Computed properties of Ta2WVP4 (P-6m2)

This crystal was derived from Ta2WMoP4 (P-6m2; itself made from MoP by substitution) by replacing Mo by V.

r2SCAN: meta-GGA DFT (our DFT code), gave the structure
PBEsol: plane-wave DFT (our DFT code), relaxed for itself

Computing times, on virtual CPUs of a shared AMD EPYC server
Method | k-points | One run
r2SCAN (our DFT code) | 12×12×3 | 49 s on 1 CPU
PBEsol (our DFT code) | 12×12×3 | 15 s on 1 CPU
rSCAN (GPAW) | 12×12×3 | not given
HSE06 (our DFT code) | 10×10×3 | 42 s on 4 CPUs
RPA@r2SCAN (VASP) | n/a | not given
PBEsol+DMFT (w2dynamics) | 16×16×4 | not given
One run is the wall time to compute the 8-atom cell from scratch, at fixed geometry with those k-points, plus any analysis of its bands, orbitals and charges, which differs between methods. The RPA's time for a cell covers about twenty starts of its program, on the primitive cell and several k-meshes, which count as one run. DMFT's k-points and times are for primitive cells, which can have fewer atoms, and one run covers its bands and all the iterations of its loop.

The formation energy's elemental references include orthorhombic P. The resistivity is only the part that phonons cause in a perfect, ordered crystal, by the Boltzmann equation with harmonic phonons and no thermal expansion. In tests, half of 74 compounds measured 1.1 to 2 times r2SCAN's value, or 1.2 to 2.1 times PBEsol's, in part from their defects. A quarter measured more, carbides often several times as much, and a few about a third less than was computed. Spin-orbit coupling is left out, and can matter with Ta or W: in tests with Ta, W, Re, Ir and Pt, leaving it out put the resistivity 4 to 36% low. The mean over directions is the inverse of the mean conductivity, and is near a polycrystal's value.

Method | Formation energy (eV/atom) | Volume per atom (Å³) | Resistivity from phonons at 300 K (mean over directions), in μΩ cm | Bulk modulus (GPa)
r2SCAN | −0.826 | 14.83 | 28.2 | n/a
PBEsol | −0.863 | 14.54 | 25.1 | 217

It has no band gap in r2SCAN, and the states at the Fermi level are mainly Ta d, V d and W d. It has none in HSE06 either. VdW-DF2 in the program VASP disagrees on the formation energy, giving −0.530 eV/atom. Dynamical mean-field theory (PBEsol+DMFT in w2dynamics; U = 4.9 eV and J = 0.64 eV on V d; a static U of 2 eV on P p) describes the paramagnet at 600 K. Such results depend on U and J, and some true Mott insulators stay metals. The paramagnet is a Fermi liquid. It has a mass enhancement of 1.1 and no large unscreened d moment.

At 0 K, r2SCAN finds no imaginary vibration in a supercell of 400 atoms. The RPA's numerical error is about 5 meV per atom in a crystal with a clear gap and 15 in one without, or at times three times that, so it doesn't resolve smaller differences. In RPA@r2SCAN (VASP), at the r2SCAN geometry, this crystal's formation energy from the elements is −0.811 eV/atom.

data_Ta2WVP4
_symmetry_space_group_name_H-M 'P-6m2'
_symmetry_Int_Tables_number 187
_cell_length_a 3.258
_cell_length_b 3.258
_cell_length_c 12.909
_cell_angle_alpha 90
_cell_angle_beta 90
_cell_angle_gamma 120
loop_
_atom_site_label
_atom_site_fract_x
_atom_site_fract_y
_atom_site_fract_z
P1 0 0 0.1162
P2 0 0 0.3768
V1 0.6667 0.3333 0
Ta1 0.6667 0.3333 0.2469
W1 0.6667 0.3333 0.5